Crystal record: CaSnNCl (R3m)

This crystal was built from PbSnNCl (R3m; itself made from PbSnS2 by substitution) by replacing Pb by Ca.

Method
PBEsol: plane-wave DFT (VASP), gave the structure
PET-MAD-S 1.6: machine-learned potential, relaxed for itself
r2SCAN+D3(BJ): meta-GGA DFT (VASP), at the PBEsol geometry

Computing times, on virtual CPUs of a shared server
Method | k-points | One run
PBEsol (VASP) | 12×12×12 | 4.4 min on 1 CPU
r2SCAN+D3(BJ) (VASP) | 12×12×12 | 15 min on 1 CPU
PET-MAD-S 1.6 | n/a | under 1 s on 1 CPU
One run is the wall time to compute the 4-atom cell from scratch, at fixed geometry with those k-points, plus any analysis of its bands, orbitals and charges, which differs between methods.

Structure
The crystal is trigonal (R3m). Its primitive cell in extended XYZ format, in Å:
4
Lattice="-3.4991 0 0 1.7496 -3.0303 0 1.7496 1.0101 7.6444" pbc="T T T"
N 0 -2.02 1.78
Cl 0 0 6.277
Sn -1.75 -1.01 3.045
Ca 0 0 0.365

Ca has 3 Cl at 2.66 and 3 N at 2.47 Å; Sn has 3 N at 2.38 Å.

Properties
Property | Method and value
Band gap (eV) | PBEsol gives 1.70, r2SCAN+D3(BJ) gives 2.03
Formation energy (eV/atom) | PBEsol gives −1.081, PET-MAD-S 1.6 gives −1.166
Volume per atom (Å³) | PBEsol gives 20.26, PET-MAD-S 1.6 gives 21.55
Bulk modulus (GPa) | PET-MAD-S 1.6 gives 30
Harmonic-mean electron mass (m_e) | PBEsol gives 0.927
Harmonic-mean hole mass (m_e) | PBEsol gives 0.80

In PBEsol the gap is indirect; the valence edge is mainly N p and Cl p; the conduction edge is mainly N p and Sn p.

Stability
At 0 K, PET-MAD-S 1.6 finds no imaginary vibration in a supercell of 16 atoms.